Relaxed structures: Co2Pd

Biaxial strain was applied to Co2Pd in the (0001) plane. Positive strain is tensile. Indices refer to the conventional cell of the ordered crystal (P-3m1). On the cubic axes of the simpler crystal in which Co and Pd aren't told apart, (0001) is of the type {111}. The atoms and the rest of the lattice relaxed, so that the only stress is the imposed one.

Co2Pd (P-3m1), -1.5% biaxial strain in the (0001) plane, spin-polarized, relaxed in LDA (VASP):
{"group": "P-3m1", "cell": {"a": 2.525, "c": 6.205}, "sites": [["Co", "2d", "1/3", "2/3", 0.65], ["Pd", "1a", 0, 0, 0]]}

Co2Pd (P-3m1), -0.75% biaxial strain in the (0001) plane, spin-polarized, relaxed in LDA (VASP):
{"group": "P-3m1", "cell": {"a": 2.544, "c": 6.173}, "sites": [["Co", "2d", "1/3", "2/3", 0.6501], ["Pd", "1a", 0, 0, 0]]}

Co2Pd (P-3m1), +0.75% biaxial strain in the (0001) plane, spin-polarized, relaxed in LDA (VASP):
{"group": "P-3m1", "cell": {"a": 2.583, "c": 6.112}, "sites": [["Co", "2d", "1/3", "2/3", 0.6501], ["Pd", "1a", 0, 0, 0]]}

Co2Pd (P-3m1), +1.5% biaxial strain in the (0001) plane, spin-polarized, relaxed in LDA (VASP):
{"group": "P-3m1", "cell": {"a": 2.602, "c": 6.081}, "sites": [["Co", "2d", "1/3", "2/3", 0.6501], ["Pd", "1a", 0, 0, 0]]}

Co2Pd (P-3m1), +1.5% biaxial strain in the (0001) plane, other dimensions held, spin-polarized, relaxed in LDA (VASP):
{"group": "P-3m1", "cell": {"a": 2.602, "c": 6.142}, "sites": [["Co", "2d", "1/3", "2/3", 0.6499], ["Pd", "1a", 0, 0, 0]]}
